Crystal record: Li4Ba2SrCaBi4 (C2/m)

This crystal was modelled from Li2BaSrBi2 (P-3m1) by replacing 50% of the Sr by Ca in an ordered pattern.

Our DFT code relaxed the cell in HSE06, with our DFT code's soft PAW datasets, plane waves to 420 eV, Gaussian smearing of 0.02 eV, and energies, forces and stresses corrected to twice the k-points along each axis by r2SCAN's change. A copy was also relaxed with r2SCAN (our DFT code).

Computing times, on virtual CPUs of a shared AMD EPYC server
Method | k-points | One run
HSE06 (our DFT code) | 3×3×3 | 58 s on 2 CPUs
r2SCAN (our DFT code) | 5×5×5 | 2.2 min on 1 CPU
r2SCAN+D3(BJ) (VASP) | 5×5×5 | not given
LC-ωPBE (our DFT code) | 3×3×3 | 1.8 min on 2 CPUs
One run is the wall time to compute the 12-atom cell from scratch, at fixed geometry with those k-points, plus any analysis of its bands, orbitals and charges, which differs between methods. Semilocal runs correct the energies, forces and stresses of HSE06 (our DFT code) and LC-ωPBE (our DFT code) for a coarse k-mesh, and a single run's time leaves them out.

Spin-orbit coupling is left out of the properties listed below, though the crystal holds Bi. The HSE06 k-mesh is coarse, which can put its gap about 0.05 eV off.

Band gap (eV): HSE06 gives 0.79, r2SCAN gives 0.68
Formation energy (eV/atom): HSE06 gives −0.972, r2SCAN gives −1.006
Volume per atom (Å³): HSE06 gives 30.25, r2SCAN gives 30.43
Bulk modulus (GPa): HSE06 gives 31, r2SCAN gives 31

In HSE06 the gap is indirect. LC-ωPBE typically makes a semiconductor's gap 4.5 eV too wide. The hybrid LC-ωPBE in our DFT code disagrees on the band gap, giving 4.65 eV. Local-orbital LDA in the program SIESTA disagrees on the band gap, giving 0.08 eV. MS-PBEl in the program VASP has no result, as its relaxation didn't settle in 14 steps.

At 0 K, PBEsol in our DFT code finds no imaginary vibration at the zone centre. Its HSE06 energy of mixing from Li2BaSrBi2 and Li2BaCaBi2 in the P-3m1 structure is +6 meV/atom.

The crystal is monoclinic (C2/m). Its primitive cell in POSCAR format:
Li4Ba2SrCaBi4
1.0
-2.4748 4.2864 0
-7.4227 -4.2855 -0.003
4.9513 0.001 8.5571
Li Ca Sr Ba Bi
4 1 1 2 4
Direct
0.656 0.9917 0.3121
0.1543 0.4847 0.3086
0.3457 0.0153 0.6914
0.844 0.5083 0.6879
0.25 0.25 0.5
0.75 0.75 0.5
0.0006 0.9989 0.0012
0.4994 0.5011 0.9988
0.8638 0.2004 0.7276
0.3645 0.6946 0.7291
0.1355 0.8054 0.2709
0.6362 0.2996 0.2724